Relaxed structures: SnSi4Ge5

Biaxial strain was applied to SnSi4Ge5 in the (001) plane. Positive strain is tensile. The atoms and the rest of the lattice relaxed, so that the only stress is the imposed one.

SnSi4Ge5 (I-4m2), relaxed in PBE (our DFT code):
{"group": "I-4m2", "cell": {"a": 4.041, "c": 28.618}, "sites": [["Ge", "2c", 0, 0.5, 0.25], ["Ge", "4f", 0, 0.5, 0.058], ["Ge", "4f", 0, 0.5, 0.6537], ["Si", "4e", 0, 0, 0.1055], ["Si", "4e", 0, 0, 0.2981], ["Sn", "2b", 0, 0, 0.5]]}

SnSi4Ge5 (I-4m2), relaxed in PBEsol (VASP):
{"group": "I-4m2", "cell": {"a": 4.009, "c": 28.359}, "sites": [["Ge", "2c", 0, 0.5, 0.25], ["Ge", "4f", 0, 0.5, 0.0578], ["Ge", "4f", 0, 0.5, 0.6536], ["Si", "4e", 0, 0, 0.1054], ["Si", "4e", 0, 0, 0.2982], ["Sn", "2b", 0, 0, 0.5]]}

SnSi4Ge5 (I-4m2), -1.2% biaxial strain in the (001) plane, relaxed in PBE (our DFT code):
{"group": "I-4m2", "cell": {"a": 3.993, "c": 28.866}, "sites": [["Ge", "2c", 0, 0.5, 0.25], ["Ge", "4f", 0, 0.5, 0.058], ["Ge", "4f", 0, 0.5, 0.6537], ["Si", "4e", 0, 0, 0.1055], ["Si", "4e", 0, 0, 0.2981], ["Sn", "2b", 0, 0, 0.5]]}

SnSi4Ge5 (I-4m2), -1.2% biaxial strain in the (001) plane, relaxed in PBEsol (VASP):
{"group": "I-4m2", "cell": {"a": 3.961, "c": 28.632}, "sites": [["Ge", "2c", 0, 0.5, 0.25], ["Ge", "4f", 0, 0.5, 0.0578], ["Ge", "4f", 0, 0.5, 0.6536], ["Si", "4e", 0, 0, 0.1053], ["Si", "4e", 0, 0, 0.2982], ["Sn", "2b", 0, 0, 0.5]]}

SnSi4Ge5 (I-4m2), -2.4% biaxial strain in the (001) plane, relaxed in PBE (our DFT code):
{"group": "I-4m2", "cell": {"a": 3.945, "c": 29.113}, "sites": [["Ge", "2c", 0, 0.5, 0.25], ["Ge", "4f", 0, 0.5, 0.0581], ["Ge", "4f", 0, 0.5, 0.6537], ["Si", "4e", 0, 0, 0.1055], ["Si", "4e", 0, 0, 0.2981], ["Sn", "2b", 0, 0, 0.5]]}

SnSi4Ge5 (I-4m2), -2.4% biaxial strain in the (001) plane, relaxed in PBEsol (VASP):
{"group": "I-4m2", "cell": {"a": 3.912, "c": 28.901}, "sites": [["Ge", "2c", 0, 0.5, 0.25], ["Ge", "4f", 0, 0.5, 0.0578], ["Ge", "4f", 0, 0.5, 0.6536], ["Si", "4e", 0, 0, 0.1053], ["Si", "4e", 0, 0, 0.2982], ["Sn", "2b", 0, 0, 0.5]]}

SnSi4Ge5 (I-4m2), -3.6% biaxial strain in the (001) plane, relaxed in PBE (our DFT code):
{"group": "I-4m2", "cell": {"a": 3.896, "c": 29.36}, "sites": [["Ge", "2c", 0, 0.5, 0.25], ["Ge", "4f", 0, 0.5, 0.0581], ["Ge", "4f", 0, 0.5, 0.6537], ["Si", "4e", 0, 0, 0.1054], ["Si", "4e", 0, 0, 0.2981], ["Sn", "2b", 0, 0, 0.5]]}

SnSi4Ge5 (I-4m2), -3.6% biaxial strain in the (001) plane, relaxed in PBEsol (VASP):
{"group": "I-4m2", "cell": {"a": 3.864, "c": 29.174}, "sites": [["Ge", "2c", 0, 0.5, 0.25], ["Ge", "4f", 0, 0.5, 0.0579], ["Ge", "4f", 0, 0.5, 0.6536], ["Si", "4e", 0, 0, 0.1053], ["Si", "4e", 0, 0, 0.2982], ["Sn", "2b", 0, 0, 0.5]]}

SnSi4Ge5 (I-4m2), -3.6% biaxial strain in the (001) plane, relaxed in r2SCAN (our DFT code):
{"group": "I-4m2", "cell": {"a": 3.854, "c": 29.068}, "sites": [["Ge", "2c", 0, 0.5, 0.25], ["Ge", "4f", 0, 0.5, 0.0579], ["Ge", "4f", 0, 0.5, 0.6536], ["Si", "4e", 0, 0, 0.1053], ["Si", "4e", 0, 0, 0.2982], ["Sn", "2b", 0, 0, 0.5]]}

SnSi4Ge5 (I-4m2), -3.6% biaxial strain in the (001) plane, relaxed in LDA (CP2K):
{"group": "I-4m2", "cell": {"a": 3.807, "c": 28.671}, "sites": [["Ge", "2c", 0, 0.5, 0.25], ["Ge", "4f", 0, 0.5, 0.0572], ["Ge", "4f", 0, 0.5, 0.6533], ["Si", "4e", 0, 0, 0.1049], ["Si", "4e", 0, 0, 0.2984], ["Sn", "2b", 0, 0, 0.5]]}

SnSi4Ge5 (I-4m2), -3.6% biaxial strain in the (001) plane, other dimensions held, relaxed in PBE (our DFT code):
{"group": "I-4m2", "cell": {"a": 3.896, "c": 28.622}, "sites": [["Ge", "2c", 0, 0.5, 0.25], ["Ge", "4f", 0, 0.5, 0.0582], ["Ge", "4f", 0, 0.5, 0.6537], ["Si", "4e", 0, 0, 0.1055], ["Si", "4e", 0, 0, 0.2981], ["Sn", "2b", 0, 0, 0.5]]}

SnSi4Ge5 (I-4m2), -3.6% biaxial strain in the (001) plane, other dimensions held, relaxed in PBEsol (VASP):
{"group": "I-4m2", "cell": {"a": 3.864, "c": 28.359}, "sites": [["Ge", "2c", 0, 0.5, 0.25], ["Ge", "4f", 0, 0.5, 0.058], ["Ge", "4f", 0, 0.5, 0.6536], ["Si", "4e", 0, 0, 0.1053], ["Si", "4e", 0, 0, 0.2982], ["Sn", "2b", 0, 0, 0.5]]}
